Relaxed structures: Bi4Sb2Te9

In Bi4Sb2Te9, every Te atom was replaced by S or Se. Each began in the structure of Bi4Sb2Te9, and the atoms and the lattice relaxed within its symmetry.

Bi4Sb2Te9 (Cm), relaxed in r2SCAN+D3(BJ) (VASP):
{"group": "Cm", "cell": {"a": 20.993, "b": 4.353, "c": 14.487, "beta": 129.12}, "sites": [["Bi", "2a", 0.1358, 0, 0.4669], ["Bi", "2a", 0.1978, 0, 0.1999], ["Bi", "2a", 0.303, 0.5, 0.7978], ["Bi", "2a", 0.4699, 0, 0.1328], ["Sb", "2a", 0.0297, 0.5, 0.8666], ["Sb", "2a", 0.3652, 0.5, 0.5363], ["Te", "2a", 0.0014, 0, 0.9985], ["Te", "2a", 0.0453, 0, 0.7389], ["Te", "2a", 0.1178, 0.5, 0.5969], ["Te", "2a", 0.1685, 0.5, 0.3347], ["Te", "2a", 0.2111, 0.5, 0.0637], ["Te", "2a", 0.2848, 0, 0.9277], ["Te", "2a", 0.3351, 0, 0.6652], ["Te", "2a", 0.3839, 0, 0.412], ["Te", "2a", 0.4505, 0.5, 0.2619]]}

Bi4Sb2Te9 (Cm), relaxed in rev-vdW-DF2 (VASP):
{"group": "Cm", "cell": {"a": 20.606, "b": 4.387, "c": 14.396, "beta": 128.18}, "sites": [["Bi", "2a", 0.1339, 0, 0.4675], ["Bi", "2a", 0.1996, 0, 0.1996], ["Bi", "2a", 0.3015, 0.5, 0.7983], ["Bi", "2a", 0.4682, 0, 0.1334], ["Sb", "2a", 0.0314, 0.5, 0.8659], ["Sb", "2a", 0.3668, 0.5, 0.5354], ["Te", "2a", 0.0012, 0, 0.9984], ["Te", "2a", 0.0497, 0, 0.7379], ["Te", "2a", 0.1139, 0.5, 0.5984], ["Te", "2a", 0.1685, 0.5, 0.3352], ["Te", "2a", 0.2156, 0.5, 0.0636], ["Te", "2a", 0.2808, 0, 0.9286], ["Te", "2a", 0.3351, 0, 0.6649], ["Te", "2a", 0.3875, 0, 0.4098], ["Te", "2a", 0.4462, 0.5, 0.2631]]}

Bi4Sb2S9 (Cm), relaxed in rev-vdW-DF2 (VASP):
{"group": "Cm", "cell": {"a": 18.62, "b": 3.993, "c": 13.054, "beta": 127.92}, "sites": [["Bi", "2a", 0.1337, 0, 0.4674], ["Bi", "2a", 0.2005, 0, 0.1989], ["Bi", "2a", 0.3009, 0.5, 0.7991], ["Bi", "2a", 0.466, 0, 0.1334], ["S", "2a", 0.003, 0, 0.0007], ["S", "2a", 0.0452, 0, 0.7389], ["S", "2a", 0.1186, 0.5, 0.5963], ["S", "2a", 0.1677, 0.5, 0.3316], ["S", "2a", 0.2086, 0.5, 0.0599], ["S", "2a", 0.2845, 0, 0.9274], ["S", "2a", 0.3339, 0, 0.6651], ["S", "2a", 0.3853, 0, 0.4158], ["S", "2a", 0.4504, 0.5, 0.2624], ["Sb", "2a", 0.0328, 0.5, 0.8662], ["Sb", "2a", 0.369, 0.5, 0.5369]]}

Bi4Sb2Se9 (Cm), relaxed in rev-vdW-DF2 (VASP):
{"group": "Cm", "cell": {"a": 19.323, "b": 4.133, "c": 13.528, "beta": 128.01}, "sites": [["Bi", "2a", 0.1331, 0, 0.4675], ["Bi", "2a", 0.2006, 0, 0.1992], ["Bi", "2a", 0.3006, 0.5, 0.7989], ["Bi", "2a", 0.4667, 0, 0.1335], ["Sb", "2a", 0.0327, 0.5, 0.866], ["Sb", "2a", 0.3682, 0.5, 0.5359], ["Se", "2a", 0.0019, 0, 0.9993], ["Se", "2a", 0.0485, 0, 0.738], ["Se", "2a", 0.1151, 0.5, 0.5976], ["Se", "2a", 0.1682, 0.5, 0.3338], ["Se", "2a", 0.2134, 0.5, 0.0618], ["Se", "2a", 0.2817, 0, 0.9284], ["Se", "2a", 0.3346, 0, 0.6651], ["Se", "2a", 0.3873, 0, 0.4121], ["Se", "2a", 0.4474, 0.5, 0.263]]}
